Computed properties of RuNi3Sn4 (R3)

This crystal was derived from CoNi3Si4 (R3; itself made from NiSi by substitution) by replacing Si by Sn, then replacing Co by Ru.

The geometry is from PBE (GPAW, 650 eV cutoff) under symmetry constraints. Values from the machine-learned potential PET-OMat-S and LDA (VASP) follow a separate relaxation.

Computing times, on virtual CPUs of a shared server
Method | k-points | One run
PBE (GPAW) | 7×7×7 | 2.7 min on 4 CPUs
LDA (VASP) | 7×7×7 | not given
r2SCAN (VASP) | 7×7×7 | not given
PET-OMat-S | n/a | under 1 s on 1 CPU
One run is the wall time to compute the 8-atom cell from scratch, at fixed geometry with those k-points, plus any analysis of its bands, orbitals and charges, which differs between methods.

The density of states is a broadened average over interpolated bands, and can be 20% or more from the value at the Fermi level itself. The properties listed below are for a state with no moment on Ni.

Formation energy (eV/atom): PBE gives −0.069, PET-OMat-S gives −0.063, LDA gives −0.129
Volume per atom (Å³): PBE gives 16.69, PET-OMat-S gives 16.69, LDA gives 15.62
Bulk modulus (GPa): PET-OMat-S gives 119
Density of states at E_F (states/eV per atom): PBE gives 0.49, LDA gives 0.45

It has no band gap in PBE, and the states at the Fermi level are mainly Ni d and Ru d.

At 0 K, PET-OMat-S finds no imaginary vibration in a supercell of 64 atoms.

The crystal is trigonal (R3). Its primitive cell in POSCAR format:
RuNi3Sn4
1.0
3.6118 2.0853 2.9552
-3.6118 2.0853 2.9552
0 -4.1705 2.9552
Sn Ru Ni
4 1 3
Direct
0.6565 0.8378 0.3423
0.1621 0.1621 0.1621
0.3423 0.6565 0.8378
0.8378 0.3423 0.6565
0.857 0.857 0.857
0.3531 0.1493 0.6419
0.6419 0.3531 0.1493
0.1493 0.6419 0.3531